Relaxed structures from a DFT study of interstitial Mg in Si3N4 (P63/m)

They can include metastable forms and reference structures, such as a clean host or a free molecule. Learned potentials proposed many of the starting structures, and made any amorphous part.

A periodic cell (MgN96Si72, charge +1, atomic moments summing to 0.4 μB), relaxed in r2SCAN:
169
Lattice="0 13.1731 0 11.4083 6.5866 0 -3.8028 6.5866 -11.6244" pbc="T T T"
N -2.43 8.55 -10.903
N 1.018 10.997 -10.9
N 3.804 10.976 -10.901
Si -2.212 11.656 -10.895
Si 5.393 11.652 -10.892
Si 2.421 12.015 -10.895
N -2.393 13.38 -10.899
N 5.22 13.379 -10.903
N 1.377 15.142 -10.9
Si -0.207 15.848 -10.895
Si 7.396 15.85 -10.892
N -2.788 17.589 -10.903
N 0.001 17.565 -10.9
N 4.823 17.58 -10.897
N 7.605 17.564 -10.901
Si 1.594 18.241 -10.896
Si -1.379 18.603 -10.893
Si 6.222 18.605 -10.896
N 1.406 19.965 -10.896
N 5.18 21.733 -10.896
Si 3.593 22.432 -10.896
N -1.411 6.379 -9.444
Si -1.59 8.103 -9.444
N -0.001 8.782 -9.448
N 2.784 8.763 -9.445
Si 0.209 10.499 -9.447
N -1.377 11.202 -9.444
N 6.23 11.205 -9.444
N 2.395 12.966 -9.444
Si -2.42 14.329 -9.446
Si 5.186 14.33 -9.444
Si 2.212 14.69 -9.447
N -1.017 15.35 -9.443
N 6.59 15.348 -9.444
N 3.803 15.367 -9.448
Si 4.013 17.084 -9.443
N 2.428 17.788 -9.445
N 6.197 19.554 -9.445
Si 1.382 20.915 -9.443
Si 6.015 21.278 -9.443
N 7.607 21.956 -9.448
Si 7.814 23.672 -9.445
Si -1.382 5.43 -7.99
N -2.425 8.557 -7.993
Si 3.593 9.261 -7.993
N 1.016 10.998 -7.992
N 3.803 10.979 -7.989
Si -2.211 11.656 -7.992
Si 5.394 11.655 -7.99
Si 2.42 12.016 -7.992
N -2.391 13.38 -7.992
N 5.211 13.38 -7.993
N 1.376 15.14 -7.992
Si -0.208 15.847 -7.992
Si 7.398 15.847 -7.99
N -0.001 17.563 -7.988
N 4.822 17.583 -7.992
N 7.608 17.564 -7.988
Si 1.591 18.24 -7.993
Si 6.225 18.603 -7.993
N 1.409 19.965 -7.992
N 5.178 21.73 -7.991
N 8.624 24.168 -7.993
N -1.409 6.379 -6.537
Si 1.384 7.74 -6.541
Si -1.59 8.104 -6.542
N 0.002 8.782 -6.536
N 2.783 8.765 -6.54
Si 0.211 10.496 -6.544
Si 7.814 10.498 -6.542
N -1.372 11.209 -6.533
N 6.23 11.203 -6.537
N 2.388 12.966 -6.534
Si 5.186 14.33 -6.542
Si 2.214 14.693 -6.544
N -1.014 15.342 -6.533
N 6.589 15.349 -6.537
N 3.803 15.369 -6.536
Si 4.013 17.087 -6.541
N 2.426 17.786 -6.54
N 6.2 19.553 -6.54
Si 8.985 20.916 -6.545
Si 6.012 21.277 -6.541
N 7.605 21.954 -6.536
N -0.003 4.388 -5.075
Si 1.593 5.064 -5.089
Si -1.385 5.43 -5.087
N 1.413 6.786 -5.088
N 5.171 8.555 -5.088
Si 3.589 9.262 -5.089
N 1.023 10.987 -5.081
N 3.803 10.98 -5.077
N 8.626 10.991 -5.088
Si 5.396 11.657 -5.087
Si 2.427 12.015 -5.089
N 5.208 13.38 -5.088
N 8.985 15.148 -5.088
N 1.382 15.15 -5.08
Si 7.398 15.844 -5.087
Si -0.209 15.851 -5.089
N 4.824 17.59 -5.088
N 7.609 17.563 -5.075
Si 9.193 18.238 -5.089
Si 6.227 18.607 -5.089
N 9.005 19.967 -5.08
N -1.02 2.154 -3.615
N 2.428 4.611 -3.633
N 6.202 6.383 -3.633
Si 1.392 7.726 -3.635
Si 5.994 8.104 -3.635
N -0.003 8.752 -3.632
N 2.78 8.765 -3.633
N 7.579 8.801 -3.631
Si 0.227 10.437 -3.647
Si 7.813 10.517 -3.635
N 6.235 11.216 -3.634
N 2.388 12.979 -3.618
N 9.985 12.965 -3.635
Si 5.2 14.321 -3.635
Si 2.257 14.735 -3.647
Si 9.803 14.682 -3.635
N 6.596 15.338 -3.635
N 3.831 15.381 -3.632
Si 4.021 17.101 -3.635
N 10.051 17.797 -3.615
Si 8.922 20.933 -3.648
Mg -0.02 13.179 -2.875
Si -0.224 2.739 -2.164
N 0.003 4.423 -2.181
Si 1.606 5.078 -2.178
Si 6.207 5.438 -2.178
N 1.423 6.795 -2.178
N 5.172 8.544 -2.178
Si 3.594 9.245 -2.178
N 1.026 11.007 -2.195
N 3.827 10.96 -2.18
N 8.629 10.994 -2.179
Si 5.413 11.655 -2.177
Si 2.481 12.001 -2.166
Si 10.016 12.034 -2.177
N 5.208 13.377 -2.179
N 1.361 15.143 -2.195
N 8.981 15.149 -2.179
Si 7.387 15.829 -2.177
N 4.812 17.595 -2.178
N 7.576 17.55 -2.181
Si 9.149 18.192 -2.164
N 9.03 19.953 -2.197
Si 4.01 3.915 -0.725
N 2.424 4.613 -0.725
N 6.202 6.379 -0.725
Si 1.386 7.742 -0.725
Si 8.983 7.744 -0.722
Si 6.013 8.102 -0.726
N 0.003 8.783 -0.736
N 2.783 8.767 -0.724
N 7.606 8.778 -0.737
N 10.386 8.773 -0.732
Si 0.212 10.492 -0.723
Si 7.819 10.497 -0.723
N 6.238 11.203 -0.724
N 2.407 12.966 -0.732
N 9.994 12.973 -0.724
Si 5.182 14.325 -0.723
Si 2.216 14.695 -0.723
Si 9.816 14.696 -0.723
N 6.585 15.342 -0.723
N 3.8 15.37 -0.736
N 10.026 17.779 -0.732

A periodic cell (MgN48Si36), relaxed in r2SCAN:
85
Lattice="3.8028 -6.5866 5.8122 -7.6055 0 5.8122 -3.8028 -6.5866 -5.8122" pbc="T T T"
N -2.718 -8.853 -2.185
N -6.35 -6.389 -2.186
N -2.408 -4.538 -2.171
Mg -3.769 -6.558 -1.473
N -1.018 -11.011 -0.727
Si -3.596 -9.292 -0.734
N -5.25 -8.691 -0.736
N -9.039 -6.787 -0.725
N -1.328 -6.77 -0.746
Si -6.27 -5.422 -0.734
Si -1.551 -5.019 -0.727
N -4.896 -4.31 -0.743
N -1.376 -1.959 -0.73
Si -0.224 -10.504 0.727
N -7.629 -8.781 0.727
N -2.779 -8.765 0.704
N -0.003 -8.788 0.718
Si -6.034 -8.126 0.713
Si -9 -7.731 0.726
Si -1.371 -7.738 0.71
N -6.223 -6.389 0.707
N -2.438 -4.597 0.702
Si -4.031 -3.888 0.713
N -3.806 -2.178 0.72
Si -2.209 -1.515 0.727
Si -2.456 -12.016 2.178
Si -5.407 -11.65 2.174
N -3.818 -10.96 2.166
N -1.041 -10.992 2.187
Si -3.593 -9.247 2.163
N -5.179 -8.549 2.161
N -9.012 -6.782 2.187
N -1.421 -6.786 2.156
Si -6.227 -5.437 2.163
Si 1.378 -5.433 2.171
Si -1.608 -5.065 2.162
Si -9.195 -5.049 2.179
N -7.602 -4.387 2.174
N -4.827 -4.414 2.159
N -0.012 -4.4 2.164
Si -7.399 -2.665 2.174
Si 0.213 -2.689 2.176
N -1.381 -1.985 2.183
N -6.241 -11.206 3.628
Si -7.827 -10.508 3.625
Si -0.236 -10.442 3.621
N -7.582 -8.796 3.624
N -2.796 -8.744 3.618
N -0.007 -8.744 3.617
Si -6 -8.103 3.622
Si 1.595 -8.098 3.624
Si -8.943 -7.759 3.618
Si -1.399 -7.718 3.619
N -6.19 -6.38 3.618
N 1.412 -6.377 3.624
N -2.444 -4.628 3.613
Si -4.026 -3.92 3.619
N -6.594 -2.158 3.624
N -3.831 -2.205 3.617
Si -2.244 -1.54 3.625
Si -5.189 -1.138 3.624
Si -5.415 -11.65 5.084
N -3.829 -10.962 5.085
Si -3.59 -9.251 5.079
N -5.175 -8.548 5.077
N -1.424 -6.782 5.075
Si -6.218 -5.438 5.077
Si 1.382 -5.441 5.081
Si -1.609 -5.056 5.076
N -7.577 -4.369 5.08
N -4.823 -4.417 5.075
N -0.005 -4.413 5.081
Si -7.391 -2.65 5.079
N -6.242 -11.201 6.546
N -2.793 -8.75 6.536
Si -6.017 -8.105 6.528
Si -1.392 -7.729 6.527
N -6.197 -6.382 6.532
N 1.407 -6.379 6.541
N -2.442 -4.623 6.535
Si -4.021 -3.914 6.529
N -6.597 -2.164 6.541
N -5.182 -8.552 7.981
N -1.427 -6.785 7.978
N -4.825 -4.419 7.98

A periodic cell (MgN48Si36), relaxed in r2SCAN:
85
Lattice="3.8028 -6.5866 5.8122 -7.6055 0 5.8122 -3.8028 -6.5866 -5.8122" pbc="T T T"
Mg -3.93 -6.433 -2.948
N -2.55 -5.002 -2.425
N -2.824 -8.584 -2.205
N -6.114 -6.352 -2.214
Si -3.632 -3.811 -1.766
N -8.985 -6.786 -0.762
N -1.023 -10.932 -0.746
Si -3.583 -9.201 -0.725
N -5.168 -8.498 -0.742
N -1.41 -6.708 -0.715
Si -6.244 -5.393 -0.732
Si -1.779 -4.878 -0.717
N -4.857 -4.418 -0.681
N -1.306 -1.797 -0.729
Si -0.213 -10.475 0.745
N -7.568 -8.796 0.675
N 0.006 -8.754 0.717
N -2.777 -8.705 0.723
Si -6.006 -8.07 0.723
Si -8.936 -7.766 0.673
Si -1.358 -7.678 0.724
N -6.228 -6.359 0.712
Si -3.899 -3.916 0.686
Si -2.211 -1.442 0.694
N -3.763 -2.17 0.755
N -2.407 -4.702 0.917
Si -2.462 -11.918 2.134
N -0.987 -11.081 2.144
N -8.951 -6.827 2.105
Si -9.138 -5.1 2.055
N -7.597 -4.357 2.138
Si -5.41 -11.638 2.165
N -3.841 -10.917 2.172
Si -3.582 -9.203 2.179
N -5.163 -8.493 2.175
N -1.341 -6.802 2.225
Si -6.199 -5.389 2.159
Si 1.393 -5.388 2.161
N -4.804 -4.387 2.163
N 0.012 -4.355 2.221
Si 0.244 -2.671 2.153
Si -7.385 -2.643 2.154
N -1.288 -1.795 2.173
Si -1.56 -5.103 2.279
N -6.252 -11.2 3.601
Si -7.812 -10.461 3.62
N -7.581 -8.749 3.628
N -2.763 -8.74 3.631
N 0.075 -8.731 3.622
Si -5.997 -8.053 3.63
Si 1.637 -8.011 3.623
Si -1.334 -7.76 3.644
Si -8.912 -7.663 3.649
N -6.238 -6.336 3.619
N 1.436 -6.306 3.614
Si -4.022 -3.926 3.621
N -6.579 -2.152 3.608
N -3.808 -2.196 3.611
Si -2.252 -1.52 3.633
Si -5.184 -1.145 3.601
N -2.417 -4.59 3.692
Si -5.403 -11.644 5.032
N -3.825 -10.955 5.043
Si -3.582 -9.235 5.073
N -5.161 -8.507 5.079
N -1.368 -6.779 5.087
Si -6.318 -5.374 5.067
Si 1.391 -5.367 5.066
Si -1.574 -5.056 5.109
N -4.867 -4.388 5.072
N -7.698 -4.311 5.051
N 0.006 -4.329 5.079
Si -7.402 -2.622 5.061
N -6.225 -11.201 6.468
N -2.766 -8.736 6.522
Si -6.017 -8.065 6.529
Si -1.35 -7.733 6.533
N -6.224 -6.333 6.523
N 1.354 -6.322 6.513
N -2.439 -4.623 6.536
Si -4.017 -3.912 6.508
N -6.562 -2.162 6.518
N -5.156 -8.503 7.98
N -1.384 -6.769 7.981
N -4.829 -4.35 7.974

A periodic cell (MgN96Si72), relaxed in r2SCAN:
169
Lattice="0 13.1731 0 11.4083 6.5866 0 -3.8028 6.5866 -11.6244" pbc="T T T"
N -2.412 8.542 -10.967
N 1.029 10.997 -10.899
N 3.811 10.968 -10.877
Si -2.215 11.643 -10.889
Si 5.379 11.673 -10.924
Si 2.429 12.017 -10.9
N -2.389 13.378 -10.89
N 5.142 13.376 -10.922
N 1.366 15.122 -10.903
Si -0.203 15.841 -10.91
Si 7.387 15.813 -10.877
N 0.032 17.544 -10.925
N 7.608 17.541 -10.875
N -2.776 17.589 -10.909
N 4.822 17.58 -10.884
Si 1.608 18.249 -10.899
Si -1.341 18.57 -10.943
Si 6.236 18.586 -10.873
N 1.41 19.969 -10.9
N 5.188 21.738 -10.855
Si 3.597 22.425 -10.889
Si -1.541 8.064 -9.558
N 0.008 8.79 -9.469
Si -2.418 14.348 -9.454
Si 5.131 14.385 -9.493
N 6.605 15.207 -9.493
N -1.036 15.393 -9.452
N -1.364 19.508 -9.504
Si 7.841 23.659 -9.461
N 2.788 8.75 -9.438
Si 0.214 10.506 -9.449
N -1.363 11.217 -9.433
N 6.297 11.336 -9.443
N 2.402 12.969 -9.445
Si 2.185 14.689 -9.447
N 3.757 15.393 -9.435
Si 4.011 17.106 -9.43
N 2.431 17.819 -9.433
N 6.199 19.552 -9.428
Si 1.383 20.915 -9.447
Si 6.008 21.267 -9.413
N 7.598 21.97 -9.428
Mg 7.476 13.329 -8.752
N -2.557 8.18 -8.225
Si -1.32 5.492 -7.962
Si 3.565 9.244 -7.976
N 1.02 10.997 -7.999
N 3.782 10.967 -8
N 8.572 11.154 -8.006
Si 5.345 11.633 -7.978
Si -2.173 11.733 -7.984
Si 2.402 12.019 -7.999
N -2.379 13.441 -7.995
N 5.29 13.382 -8.014
N 1.347 15.131 -7.999
Si -0.216 15.867 -7.995
N 0.01 17.578 -7.982
N 4.832 17.589 -7.986
N 7.66 17.619 -8
Si 1.598 18.267 -7.979
Si 6.245 18.593 -7.98
N 1.363 19.987 -7.985
N 5.17 21.749 -7.974
Si 7.782 15.958 -7.543
N -0.099 8.843 -6.56
N 2.396 12.967 -6.551
N 3.774 15.372 -6.56
N -1.424 6.448 -6.519
Si 1.281 7.78 -6.533
Si -1.785 8.282 -6.51
N 2.737 8.765 -6.533
Si 0.197 10.535 -6.537
Si 7.812 10.545 -6.524
N 6.219 11.231 -6.541
N -1.317 11.353 -6.532
Si 5.162 14.349 -6.531
Si 2.19 14.693 -6.547
N 6.547 15.332 -6.479
N -1.034 15.401 -6.543
Si 4.018 17.092 -6.537
N 2.436 17.811 -6.535
N 6.211 19.562 -6.533
Si 8.984 20.959 -6.535
Si 6.022 21.285 -6.53
N 7.604 22.004 -6.55
N 0.001 4.416 -5.089
Si 1.59 5.093 -5.085
Si -1.372 5.485 -5.077
N 1.381 6.817 -5.085
N 5.174 8.561 -5.089
Si 3.58 9.255 -5.09
N 1.032 10.991 -5.085
N 3.804 10.973 -5.098
N 8.624 11.039 -5.078
Si 5.384 11.669 -5.073
Si 2.426 12.015 -5.094
N 5.191 13.385 -5.084
N 1.361 15.145 -5.099
Si 7.499 15.835 -5.1
Si -0.213 15.879 -5.087
N 4.825 17.593 -5.089
N 7.63 17.584 -5.061
Si 9.206 18.287 -5.085
Si 6.24 18.602 -5.079
N 9.001 20.009 -5.089
N 8.984 15.02 -4.878
N 2.399 12.967 -3.65
Si 2.22 14.692 -3.66
N -1.021 2.199 -3.639
N 2.434 4.632 -3.638
N 6.198 6.388 -3.629
Si 1.389 7.745 -3.621
Si 6.015 8.111 -3.634
N 0.019 8.785 -3.586
N 2.796 8.757 -3.63
N 7.601 8.804 -3.635
Si 0.21 10.498 -3.637
Si 7.82 10.519 -3.627
N 6.233 11.219 -3.631
N 10.062 12.933 -3.569
Si 5.212 14.355 -3.635
N 3.807 15.375 -3.65
N 6.602 15.373 -3.62
Si 4.02 17.092 -3.638
N 10.048 17.817 -3.638
Si 8.984 20.941 -3.635
Si 9.858 14.643 -3.516
Si -0.199 2.662 -2.182
N 0.024 4.371 -2.151
Si 1.605 5.064 -2.174
Si 6.231 5.429 -2.183
N 1.423 6.788 -2.171
N 5.183 8.557 -2.178
Si 3.601 9.261 -2.183
N 1.025 10.997 -2.185
N 3.813 10.977 -2.193
N 8.631 10.997 -2.167
Si 5.4 11.668 -2.178
Si 2.429 12.013 -2.203
N 5.222 13.39 -2.182
N 1.383 15.131 -2.214
Si 7.412 15.842 -2.174
N 4.823 17.591 -2.181
N 7.617 17.566 -2.165
Si 9.2 18.253 -2.19
N 9.009 19.977 -2.194
Si 10.052 11.99 -2.141
N 8.996 15.134 -2.099
N 2.417 12.957 -0.752
Si 2.227 14.685 -0.777
Si 4.02 3.914 -0.73
N 2.437 4.618 -0.716
N 6.2 6.376 -0.727
Si 1.389 7.737 -0.724
Si 8.986 7.751 -0.743
Si 6.017 8.099 -0.73
N 10.398 8.749 -0.741
N 0.009 8.779 -0.696
N 2.786 8.764 -0.731
N 7.602 8.787 -0.725
Si 0.213 10.495 -0.739
Si 7.82 10.501 -0.719
N 6.241 11.215 -0.726
N 10.018 12.955 -0.692
Si 5.197 14.335 -0.731
Si 9.827 14.68 -0.672
N 3.814 15.369 -0.747
N 6.598 15.35 -0.713
N 10.044 17.807 -0.729

A periodic cell (MgN48Si36, charge +2), relaxed in HSE06:
85
Lattice="3.8028 -6.5866 5.8122 -7.6055 0 5.8122 -3.8028 -6.5866 -5.8122" pbc="T T T"
N -2.764 -8.784 -2.183
N -6.222 -6.391 -2.184
N -2.421 -4.592 -2.184
N -1.01 -10.997 -0.724
Si -3.584 -9.265 -0.729
N -5.172 -8.568 -0.728
N -9.017 -6.803 -0.723
N -1.405 -6.785 -0.729
Si -6.23 -5.44 -0.73
Si -1.596 -5.061 -0.729
N -4.832 -4.413 -0.729
N -1.381 -1.967 -0.724
Si -0.206 -10.495 0.736
N -7.608 -8.793 0.735
N -2.773 -8.764 0.721
N 0.009 -8.781 0.735
Si -6.011 -8.117 0.723
Si -8.985 -7.75 0.737
Si -1.376 -7.736 0.722
N -6.201 -6.393 0.721
N -2.434 -4.608 0.721
Si -4.022 -3.912 0.722
N -3.808 -2.19 0.735
Si -2.217 -1.52 0.736
Si -2.406 -12.026 2.181
Si -5.355 -11.609 2.157
N -3.783 -10.973 2.181
N -1.012 -11.009 2.178
Si -3.582 -9.25 2.17
N -5.184 -8.585 2.177
N -9.027 -6.795 2.179
N -1.383 -6.787 2.177
Si -6.218 -5.448 2.17
Si 1.321 -5.422 2.155
Si -9.209 -5.08 2.18
Si -1.609 -5.067 2.17
N -7.609 -4.413 2.182
N -4.841 -4.393 2.177
N -0.017 -4.38 2.181
Si -7.375 -2.733 2.157
Si 0.208 -2.661 2.181
N -1.369 -1.962 2.178
N -6.302 -11.316 3.621
Si -0.221 -10.514 3.634
Si -7.835 -10.444 3.648
N -7.602 -8.765 3.624
N -2.791 -8.755 3.626
N -0.019 -8.791 3.623
Si 1.552 -8.154 3.649
Si -6.003 -8.097 3.624
Si -8.993 -7.729 3.634
Si -1.397 -7.739 3.625
N -6.185 -6.382 3.625
N 1.542 -6.39 3.619
N -2.433 -4.628 3.626
Si -4.01 -3.929 3.624
N -3.787 -2.21 3.623
N -6.647 -2.06 3.621
Si -2.194 -1.524 3.634
Si -5.125 -1.169 3.649
Si -5.388 -11.665 5.099
N -3.812 -10.981 5.07
Si -3.597 -9.268 5.069
N -5.183 -8.569 5.079
N -1.398 -6.794 5.08
Si -6.226 -5.427 5.068
Si 1.386 -5.425 5.098
Si -1.585 -5.07 5.068
N -7.603 -4.385 5.07
N -4.827 -4.403 5.079
N 0.006 -4.401 5.07
Si -7.405 -2.678 5.099
N -6.225 -11.195 6.537
N -2.792 -8.767 6.53
Si -6.019 -8.099 6.517
Si -1.386 -7.753 6.518
N -6.194 -6.374 6.528
N 1.399 -6.383 6.538
N -2.421 -4.624 6.529
Si -4.002 -3.914 6.517
N -6.581 -2.188 6.538
N -5.105 -8.447 7.997
N -1.542 -6.787 7.997
N -4.761 -4.531 7.997
Mg -3.804 -6.587 8.71

A periodic cell (MgN48Si36, charge +1, net moment 1 μB), relaxed in HSE06:
85
Lattice="3.8028 -6.5866 5.8122 -7.6055 0 5.8122 -3.8028 -6.5866 -5.8122" pbc="T T T"
N -2.774 -8.769 -2.184
N -6.205 -6.389 -2.184
N -2.428 -4.606 -2.185
N -1.022 -10.991 -0.736
Si -3.585 -9.263 -0.73
N -5.17 -8.564 -0.728
N -9.002 -6.794 -0.735
N -1.409 -6.785 -0.728
Si -6.228 -5.44 -0.73
Si -1.596 -5.063 -0.73
N -4.829 -4.418 -0.728
N -1.38 -1.982 -0.736
Si -0.211 -10.501 0.725
N -7.608 -8.787 0.73
N -2.776 -8.76 0.721
N 0.002 -8.785 0.729
Si -6.011 -8.115 0.722
Si -8.986 -7.744 0.724
Si -1.378 -7.738 0.722
N -6.198 -6.392 0.721
N -2.435 -4.614 0.72
Si -4.02 -3.915 0.722
N -3.803 -2.197 0.727
Si -2.211 -1.523 0.724
Si -2.407 -12.03 2.173
Si -5.351 -11.612 2.164
N -3.772 -10.969 2.174
N -1.011 -11.013 2.173
Si -3.582 -9.249 2.173
N -5.177 -8.569 2.176
N -9.03 -6.795 2.173
N -1.399 -6.788 2.175
Si -6.217 -5.45 2.172
Si 1.315 -5.418 2.162
Si -9.213 -5.078 2.173
Si -1.611 -5.067 2.173
N -7.612 -4.424 2.174
N -4.831 -4.409 2.176
N -0.026 -4.37 2.175
Si -7.375 -2.736 2.164
Si 0.21 -2.656 2.174
N -1.369 -1.958 2.173
N -6.246 -11.205 3.615
Si -0.222 -10.517 3.631
Si -7.833 -10.436 3.641
N -2.794 -8.751 3.631
N -0.033 -8.796 3.629
N -7.6 -8.749 3.629
Si 1.545 -8.158 3.641
Si -5.997 -8.098 3.63
Si -8.995 -7.726 3.631
Si -1.398 -7.734 3.63
N -6.182 -6.381 3.63
N 1.425 -6.397 3.613
N -2.435 -4.632 3.631
Si -4.014 -3.932 3.631
N -6.578 -2.166 3.615
N -3.778 -2.219 3.63
Si -2.194 -1.524 3.631
Si -5.123 -1.171 3.64
Si -5.39 -11.652 5.082
N -3.804 -10.979 5.076
Si -3.592 -9.263 5.08
N -5.176 -8.559 5.089
N -1.406 -6.792 5.088
Si -6.225 -5.434 5.079
Si 1.378 -5.432 5.082
Si -1.591 -5.069 5.079
N -7.604 -4.393 5.076
N -4.823 -4.415 5.09
N 0.002 -4.395 5.074
Si -7.393 -2.682 5.082
N -6.232 -11.203 6.527
N -2.78 -8.772 6.539
Si -6.017 -8.111 6.534
Si -1.376 -7.744 6.534
N -6.208 -6.382 6.539
N 1.41 -6.385 6.527
N -2.421 -4.612 6.539
Si -4.013 -3.912 6.534
N -6.585 -2.177 6.528
N -5.159 -8.551 8.003
N -1.411 -6.781 8.001
N -4.823 -4.437 8.004
Mg -3.824 -6.582 8.746

A periodic cell (MgN48Si36), relaxed in HSE06:
85
Lattice="3.8028 -6.5866 5.8122 -7.6055 0 5.8122 -3.8028 -6.5866 -5.8122" pbc="T T T"
Mg -3.923 -6.426 -2.958
N -2.544 -4.994 -2.423
N -2.823 -8.583 -2.204
N -6.105 -6.355 -2.218
Si -3.624 -3.803 -1.763
N -8.982 -6.785 -0.767
N -1.022 -10.932 -0.749
Si -3.58 -9.199 -0.725
N -5.166 -8.498 -0.742
N -1.413 -6.703 -0.713
Si -6.238 -5.395 -0.735
Si -1.782 -4.877 -0.71
N -4.849 -4.417 -0.684
N -1.306 -1.802 -0.733
Si -0.22 -10.482 0.748
N -7.57 -8.79 0.679
N 0.007 -8.761 0.719
N -2.777 -8.708 0.727
Si -6.005 -8.07 0.723
Si -8.935 -7.756 0.674
Si -1.356 -7.684 0.717
N -6.226 -6.358 0.712
Si -3.901 -3.926 0.693
Si -2.212 -1.446 0.69
N -3.762 -2.18 0.752
N -2.405 -4.712 0.926
Si -2.464 -11.921 2.13
N -0.989 -11.091 2.143
N -8.959 -6.822 2.112
Si -9.138 -5.094 2.05
N -7.596 -4.358 2.139
Si -5.411 -11.639 2.164
N -3.842 -10.919 2.173
Si -3.586 -9.206 2.178
N -5.168 -8.495 2.178
N -1.341 -6.807 2.218
Si -6.198 -5.39 2.159
Si 1.391 -5.386 2.16
N -4.804 -4.388 2.172
N 0.011 -4.351 2.22
Si 0.248 -2.668 2.153
Si -7.384 -2.644 2.151
N -1.284 -1.792 2.167
Si -1.556 -5.107 2.291
N -6.25 -11.199 3.601
Si -7.813 -10.462 3.618
N -7.586 -8.75 3.627
N -2.766 -8.741 3.63
N 0.076 -8.727 3.62
Si -6.003 -8.052 3.633
Si 1.637 -8.006 3.62
Si -1.337 -7.758 3.642
N -6.242 -6.334 3.621
N 1.433 -6.302 3.614
Si -4.025 -3.923 3.627
N -6.58 -2.151 3.605
N -3.804 -2.194 3.611
Si -2.245 -1.522 3.631
Si -5.182 -1.145 3.599
Si -8.914 -7.66 3.657
N -2.419 -4.59 3.698
Si -5.4 -11.642 5.032
N -3.819 -10.958 5.043
Si -3.583 -9.237 5.072
N -5.163 -8.509 5.079
N -1.369 -6.781 5.087
Si -6.325 -5.373 5.07
Si 1.39 -5.366 5.069
Si -1.571 -5.057 5.112
N -4.873 -4.387 5.075
N -7.705 -4.308 5.051
N 0.007 -4.326 5.08
Si -7.397 -2.622 5.061
N -6.229 -11.2 6.465
N -2.765 -8.739 6.519
Si -6.019 -8.066 6.528
Si -1.345 -7.738 6.53
N -6.227 -6.333 6.524
N 1.352 -6.328 6.512
N -2.441 -4.621 6.535
Si -4.019 -3.908 6.506
N -6.561 -2.154 6.518
N -5.157 -8.505 7.978
N -1.383 -6.771 7.977
N -4.83 -4.348 7.971

A periodic cell (MgN48Si36, charge +2), relaxed in DD-RSH-CAM:
85
Lattice="3.8028 -6.5866 5.8122 -7.6055 0 5.8122 -3.8028 -6.5866 -5.8122" pbc="T T T"
N -2.771 -8.785 -2.184
N -6.219 -6.385 -2.184
N -2.417 -4.597 -2.185
N -1.004 -10.994 -0.724
Si -3.59 -9.265 -0.73
N -5.177 -8.565 -0.728
N -9.018 -6.81 -0.723
N -1.406 -6.79 -0.729
Si -6.226 -5.435 -0.73
Si -1.593 -5.066 -0.73
N -4.827 -4.411 -0.729
N -1.385 -1.962 -0.724
Si -0.199 -10.495 0.737
N -7.609 -8.793 0.735
N -2.778 -8.767 0.721
N 0.009 -8.781 0.734
Si -6.013 -8.111 0.723
Si -8.988 -7.756 0.738
Si -1.38 -7.741 0.722
N -6.2 -6.387 0.721
N -2.43 -4.612 0.721
Si -4.016 -3.912 0.722
N -3.809 -2.189 0.735
Si -2.22 -1.514 0.737
Si -2.403 -12.02 2.182
Si -5.352 -11.617 2.156
N -3.784 -10.973 2.181
N -1.008 -11.007 2.178
Si -3.589 -9.249 2.17
N -5.188 -8.58 2.178
N -9.028 -6.8 2.179
N -1.386 -6.793 2.178
Si -6.214 -5.443 2.17
Si 1.327 -5.416 2.155
Si -9.205 -5.084 2.18
Si -1.607 -5.073 2.17
N -7.608 -4.412 2.181
N -4.834 -4.392 2.177
N -0.016 -4.382 2.181
Si -7.383 -2.732 2.156
Si 0.201 -2.663 2.181
N -1.373 -1.96 2.178
N -6.297 -11.321 3.621
Si -0.214 -10.514 3.634
Si -7.828 -10.446 3.649
N -7.604 -8.766 3.624
N -2.795 -8.758 3.626
N -0.018 -8.791 3.624
Si -6.007 -8.093 3.624
Si 1.55 -8.146 3.649
Si -8.997 -7.734 3.634
Si -1.4 -7.745 3.625
N -6.184 -6.377 3.625
N 1.544 -6.383 3.619
N -2.429 -4.631 3.626
Si -4.004 -3.928 3.625
N -3.787 -2.208 3.623
N -6.654 -2.062 3.62
Si -2.196 -1.518 3.634
Si -5.13 -1.174 3.649
Si -5.385 -11.671 5.1
N -3.812 -10.981 5.071
Si -3.603 -9.268 5.068
N -5.188 -8.565 5.079
N -1.4 -6.8 5.08
Si -6.223 -5.422 5.067
Si 1.391 -5.419 5.099
Si -1.583 -5.076 5.067
N -7.603 -4.385 5.07
N -4.821 -4.402 5.079
N 0.007 -4.401 5.07
Si -7.412 -2.677 5.1
N -6.221 -11.199 6.538
N -2.798 -8.769 6.529
Si -6.022 -8.093 6.517
Si -1.391 -7.759 6.517
N -6.193 -6.368 6.528
N 1.401 -6.377 6.538
N -2.416 -4.628 6.529
Si -3.995 -3.914 6.517
N -6.587 -2.189 6.538
N -5.11 -8.442 7.997
N -1.544 -6.794 7.997
N -4.754 -4.53 7.997
Mg -3.804 -6.587 8.71
